Relaxed structures: Cu2ZnGeSe4

In Cu2ZnGeSe4, every Zn atom was replaced by Mg or Cd. Each began in the structure of Cu2ZnGeSe4, and the atoms and the lattice relaxed within its symmetry.

Cu2ZnGeSe4 (I-4), relaxed in B1WC (VASP):
{"group": "I-4", "cell": {"a": 5.558, "c": 11.009}, "sites": [["Cu", "2a", 0, 0, 0], ["Cu", "2d", 0, 0.5, 0.75], ["Ge", "2c", 0, 0.5, 0.25], ["Se", "8g", 0.2444, 0.7526, 0.1259], ["Zn", "2b", 0, 0, 0.5]]}

Cu2MgGeSe4 (I-4), relaxed in B1WC (VASP):
{"group": "I-4", "cell": {"a": 5.603, "c": 11.291}, "sites": [["Cu", "2a", 0, 0, 0], ["Cu", "2d", 0, 0.5, 0.75], ["Ge", "2c", 0, 0.5, 0.25], ["Mg", "2b", 0, 0, 0.5], ["Se", "8g", 0.2349, 0.7592, 0.13]]}

Cu2CdGeSe4 (I-4), relaxed in r2SCAN (our DFT code):
{"group": "I-4", "cell": {"a": 5.693, "c": 11.444}, "sites": [["Cd", "2b", 0, 0, 0.5], ["Cu", "2a", 0, 0, 0], ["Cu", "2d", 0, 0.5, 0.75], ["Ge", "2c", 0, 0.5, 0.25], ["Se", "8g", 0.2303, 0.7668, 0.1319]]}

Cu2CdGeSe4 (I-4), relaxed in LDA (GPAW):
{"group": "I-4", "cell": {"a": 5.592, "c": 11.254}, "sites": [["Cd", "2b", 0, 0, 0.5], ["Cu", "2a", 0, 0, 0], ["Cu", "2d", 0, 0.5, 0.75], ["Ge", "2c", 0, 0.5, 0.25], ["Se", "8g", 0.2291, 0.234, 0.8694]]}

Cu2CdGeSe4 (I-4), relaxed in B1WC (VASP):
{"group": "I-4", "cell": {"a": 5.643, "c": 11.342}, "sites": [["Cd", "2b", 0, 0, 0.5], ["Cu", "2a", 0, 0, 0], ["Cu", "2d", 0, 0.5, 0.75], ["Ge", "2c", 0, 0.5, 0.25], ["Se", "8g", 0.2299, 0.765, 0.1321]]}

Cu2CdGeSe4 (I-4), held on the lattice of Cu2ZnGeSe4, relaxed in r2SCAN (our DFT code):
{"group": "I-4", "cell": {"a": 5.599, "c": 11.11}, "sites": [["Cd", "2b", 0, 0, 0.5], ["Cu", "2a", 0, 0, 0], ["Cu", "2d", 0, 0.5, 0.75], ["Ge", "2c", 0, 0.5, 0.25], ["Se", "8g", 0.2309, 0.7681, 0.1318]]}

Cu2CdGeSe4 (I-4), held on the lattice of Cu2ZnGeSe4, relaxed in LDA (GPAW):
{"group": "I-4", "cell": {"a": 5.504, "c": 10.949}, "sites": [["Cd", "2b", 0, 0, 0.5], ["Cu", "2a", 0, 0, 0], ["Cu", "2d", 0, 0.5, 0.75], ["Ge", "2c", 0, 0.5, 0.25], ["Se", "8g", 0.2285, 0.2344, 0.8694]]}

Cu2CdGeSe4 (I-4), held on the lattice of Cu2ZnGeSe4, relaxed in B1WC (VASP):
{"group": "I-4", "cell": {"a": 5.558, "c": 11.008}, "sites": [["Cd", "2b", 0, 0, 0.5], ["Cu", "2a", 0, 0, 0], ["Cu", "2d", 0, 0.5, 0.75], ["Ge", "2c", 0, 0.5, 0.25], ["Se", "8g", 0.2307, 0.7667, 0.1319]]}
